Relaxed structures: NaBeSb

Films of NaBeSb with (11-20) faces were cut to different thicknesses. Each has the bulk's composition, and bare surfaces. The in-plane lattice was held at the bulk's, and all atoms relaxed.

NaBeSb (P63/mmc), relaxed in HSE06 (VASP):
{"group": "P6_3/mmc", "cell": {"a": 4.142, "c": 9.318}, "sites": [["Be", "2c", "1/3", "2/3", 0.25], ["Na", "2a", 0, 0, 0], ["Sb", "2d", "1/3", "2/3", 0.75]]}

The (11-20) surface of NaBeSb (P63/mmc), 4.1 Å film, relaxed in HSE06 (VASP):
12
Lattice="9.3165 0 0 0 7.173 0 0 0 15.0702" pbc="T T F"
Sb 2.329 1.276 6.22
Sb 6.987 5.897 6.22
Na 0 3.587 6.481
Na 4.658 3.587 6.481
Be 6.987 0.824 7.133
Be 2.329 6.349 7.133
Be 2.329 2.762 7.937
Be 6.987 4.411 7.937
Na 0 0 8.589
Na 4.658 0 8.589
Sb 6.987 2.311 8.851
Sb 2.329 4.862 8.851

The (11-20) surface of NaBeSb (P63/mmc), 4.1 Å film, relaxed in PBEsol (VASP):
12
Lattice="9.1679 0 0 0 7.1714 0 0 0 15.0702" pbc="T T F"
Sb 2.292 1.188 6.219
Sb 6.876 5.983 6.219
Na 0 3.586 6.537
Na 4.584 3.586 6.537
Be 6.876 0.926 7.115
Be 2.292 6.246 7.115
Be 2.292 2.66 7.955
Be 6.876 4.512 7.955
Na 0 0 8.533
Na 4.584 0 8.533
Sb 6.876 2.397 8.852
Sb 2.292 4.774 8.852

The (11-20) surface of NaBeSb (P63/mmc), 4.1 Å film, relaxed in r2SCAN (VASP):
12
Lattice="9.2671 0 0 0 7.2023 0 0 0 15.0702" pbc="T T F"
Sb 2.317 1.264 6.231
Sb 6.95 5.939 6.231
Na 0 3.601 6.483
Na 4.634 3.601 6.483
Be 6.95 0.847 7.12
Be 2.317 6.355 7.12
Be 2.317 2.754 7.95
Be 6.95 4.448 7.95
Na 0 0 8.588
Na 4.634 0 8.588
Sb 6.95 2.337 8.839
Sb 2.317 4.865 8.839

The (11-20) surface of NaBeSb (P63/mmc), 6.2 Å film, relaxed in HSE06 (VASP):
18
Lattice="9.3165 0 0 0 7.173 0 0 0 17.1405" pbc="T T F"
Sb 2.329 1.444 6.275
Sb 6.987 5.729 6.275
Na 0 3.587 6.505
Na 4.658 3.587 6.505
Be 6.987 0.679 7.034
Be 2.329 6.494 7.034
Na 0 0 8.57
Na 4.658 0 8.57
Be 2.329 2.149 8.57
Sb 6.987 2.445 8.57
Sb 2.329 4.728 8.57
Be 6.987 5.024 8.57
Be 6.987 0.679 10.107
Be 2.329 6.494 10.107
Na 0 3.587 10.636
Na 4.658 3.587 10.636
Sb 2.329 1.444 10.866
Sb 6.987 5.729 10.866

The (11-20) surface of NaBeSb (P63/mmc), 6.2 Å film, relaxed in PBEsol (VASP):
18
Lattice="9.1679 0 0 0 7.1714 0 0 0 17.1405" pbc="T T F"
Sb 2.292 1.395 6.267
Sb 6.876 5.776 6.267
Na 0 3.586 6.483
Na 4.584 3.586 6.483
Be 6.876 0.725 7.057
Be 2.292 6.446 7.057
Na 0 0 8.57
Na 4.584 0 8.57
Be 2.292 2.092 8.57
Sb 6.876 2.52 8.57
Sb 2.292 4.652 8.57
Be 6.876 5.079 8.57
Be 6.876 0.725 10.084
Be 2.292 6.446 10.084
Na 0 3.586 10.657
Na 4.584 3.586 10.657
Sb 2.292 1.395 10.874
Sb 6.876 5.776 10.874

The (11-20) surface of NaBeSb (P63/mmc), 6.2 Å film, relaxed in r2SCAN (VASP):
18
Lattice="9.2671 0 0 0 7.2023 0 0 0 17.1405" pbc="T T F"
Sb 2.317 1.43 6.271
Sb 6.95 5.772 6.271
Na 0 3.601 6.505
Na 4.634 3.601 6.505
Be 6.95 0.699 7.024
Be 2.317 6.503 7.024
Na 0 0 8.57
Na 4.634 0 8.57
Be 2.317 2.15 8.57
Sb 6.95 2.466 8.57
Sb 2.317 4.736 8.57
Be 6.95 5.052 8.57
Be 6.95 0.699 10.116
Be 2.317 6.503 10.116
Na 0 3.601 10.635
Na 4.634 3.601 10.635
Sb 2.317 1.43 10.869
Sb 6.95 5.772 10.869

The (11-20) surface of NaBeSb (P63/mmc), 8.3 Å film, relaxed in HSE06 (VASP):
24
Lattice="9.3165 0 0 0 7.173 0 0 0 19.2107" pbc="T T F"
Sb 2.329 1.402 6.272
Sb 6.987 5.771 6.272
Na 0 3.587 6.511
Na 4.658 3.587 6.511
Be 6.987 0.734 6.997
Be 2.329 6.439 6.997
Be 2.329 2.331 8.468
Be 6.987 4.842 8.468
Na 0 0 8.572
Na 4.658 0 8.572
Sb 6.987 2.407 8.599
Sb 2.329 4.766 8.599
Sb 2.329 1.18 10.611
Na 0 3.587 10.639
Na 4.658 3.587 10.639
Sb 6.987 5.993 10.611
Be 6.987 1.255 10.743
Be 2.329 5.918 10.743
Be 2.329 2.853 12.214
Be 6.987 4.32 12.214
Na 0 0 12.7
Na 4.658 0 12.7
Sb 6.987 2.184 12.939
Sb 2.329 4.989 12.939

The (11-20) surface of NaBeSb (P63/mmc), 8.3 Å film, relaxed in PBEsol (VASP):
24
Lattice="9.1679 0 0 0 7.1714 0 0 0 19.2107" pbc="T T F"
Sb 2.292 1.376 6.273
Sb 6.876 5.795 6.273
Na 0 3.586 6.519
Na 4.584 3.586 6.519
Be 6.876 0.772 6.985
Be 2.292 6.4 6.985
Be 2.292 2.305 8.474
Be 6.876 4.866 8.474
Na 0 0 8.572
Na 4.584 0 8.572
Sb 6.876 2.438 8.598
Sb 2.292 4.734 8.598
Sb 2.292 1.148 10.613
Na 0 3.586 10.638
Na 4.584 3.586 10.638
Sb 6.876 6.023 10.613
Be 6.876 1.28 10.737
Be 2.292 5.891 10.737
Be 2.292 2.814 12.226
Be 6.876 4.357 12.226
Na 0 0 12.692
Na 4.584 0 12.692
Sb 6.876 2.209 12.938
Sb 2.292 4.962 12.938

The (11-20) surface of NaBeSb (P63/mmc), 8.3 Å film, relaxed in r2SCAN (VASP):
24
Lattice="9.2671 0 0 0 7.2023 0 0 0 19.2107" pbc="T T F"
Sb 2.317 1.393 6.274
Sb 6.95 5.809 6.274
Na 0 3.601 6.514
Na 4.634 3.601 6.514
Be 6.95 0.754 6.978
Be 2.317 6.448 6.978
Be 2.317 2.336 8.471
Be 6.95 4.866 8.471
Na 0 0 8.566
Na 4.634 0 8.566
Sb 6.95 2.424 8.589
Sb 2.317 4.779 8.589
Sb 2.317 1.178 10.622
Na 0 3.601 10.645
Na 4.634 3.601 10.645
Sb 6.95 6.025 10.622
Be 6.95 1.265 10.74
Be 2.317 5.937 10.74
Be 2.317 2.847 12.233
Be 6.95 4.356 12.233
Na 0 0 12.697
Na 4.634 0 12.697
Sb 6.95 2.208 12.937
Sb 2.317 4.994 12.937
